RbKCoF4 (P-1)

The starting structure is that of K2CuF4 (I4/mcm), with Cu replaced by Co, and the K on one of its sites replaced by Rb.

Method
VASP relaxed the atoms and the lattice in PBE+U, with PBE PAW potentials (F, K_sv, Co, Rb_sv), a 520 eV cutoff, Gaussian smearing of 0.05 eV, U = 3.32 eV on Co d and 4×4×4 k-points along the computed cell's own vectors. The spins are collinear and spin–orbit coupling is left out, so no moment has an orbital part. An atom's moment is the part within a sphere round it, so the atoms' moments needn't add up to the cell's. In a test, such moments on V to Ni lay typically 0.2 to 0.4 μB from measured ordered moments. In a test, a search of spin orders like the one below ended with antiparallel spins for three in four known antiferromagnets, and with parallel ones for seven in eight ferromagnets.

Computing times, on virtual CPUs of a shared Intel Xeon server
Method | k-points | Work | Runs | Total CPU time
PBE+U (VASP) | 4×4×4 | 1 cell of 28 atoms, relaxed | 12 | 41 h
A total includes any relaxation, mostly from another method's geometry, and further runs for band edges, spin states, other properties or references, whose cells and meshes can differ.

To within 0.02 Å, the relaxed crystal has the higher symmetry C2/m. The relaxed crystal lies within 0.1 Å of the higher symmetry P4/mmm. In a test of crystals so near a higher symmetry, about one in twenty had stopped over 1 meV per atom short of its minimum. The PBE+U formation energy is against the pure elements, each relaxed by the same method but with no U on Co. It includes the fitted corrections of Wang et al. (2021) that the Materials Project uses: −0.462 eV for each F and −1.638 eV for each Co. In a test on known compounds, such values lay typically 0.05 eV per atom from measured enthalpies, and over 0.18 in one case of ten. It doesn't show whether the crystal is stable against other compounds.

Structure
The crystal is triclinic, P-1 (No. 2), with a = 5.896 Å, b = 5.896 Å, c = 14.243 Å, α = 78.1°, β = 78.1°, γ = 90.0°. These and the sites are of the conventional cell, and the computed one has 28 atoms.

Element | Site | Position | Spin moment in PBE+U (μB)
F | 2i | 0.4297, 0.4247, 0.1489 | 0.03
F | 2i | 0.2507, 0.7507, 0.0008 | 0.05
F | 2i | 0.8265, 0.3254, 0.3477 | 0.03
F | 2i | 0.2502, 0.2497, 0.0000 | 0.05
F | 1h | 1/2, 1/2, 1/2 | 0.05
F | 2i | 0.0753, 0.0704, 0.8511 | 0.03
F | 2i | 0.3264, 0.8253, 0.3478 | 0.03
F | 1b | 0, 0, 1/2 | 0.05
F | 1g | 0, 1/2, 1/2 | 0.05
F | 1f | 1/2, 0, 1/2 | 0.05
K | 2i | 0.9252, 0.4254, 0.1428 | 0.00
K | 2i | 0.5710, 0.0708, 0.8581 | 0.00
Co | 2i | 0.2500, 3/4, 0.5000 | 2.80
Co | 1a | 0, 0, 0 | 2.80
Co | 1e | 1/2, 1/2, 0 | 2.80
Rb | 2i | 0.3231, 0.3249, 0.3515 | 0.00
Rb | 2i | 0.1768, 0.1753, 0.6485 | 0.00

Results
Net spin moment of the 28-atom cell: PBE+U gives 12.00 μB
Formation energy: PBE+U gives −2.750 eV/atom
Volume: PBE+U gives 16.91 Å³ per atom

In PBE+U the state given has parallel spins, and a gap at the computed k-points. Its spins started with sizes of 4 μB on Co. The crystal was first relaxed from a start with parallel spins, and two other patterns of signs were then tried at that geometry. The first state was taken further. The nearest other had antiparallel spins that cancel, and lay within 1 meV per atom of Co of it, above or below. So small a difference leaves the true order open. While the symmetry was kept, the lowest of these states had partly filled d levels and no gap. So it was relaxed again with no symmetry, which lets the d orbitals fill otherwise. That lowered it by 118 meV per atom, and gave the structure and values here. The orders weren't compared again. Any distortions of under 0.02 Å were then averaged out. The crystal started in the space group I4/mcm and ended in P-1. That change may belong to this one state at 0 K, and need not be seen in a sample.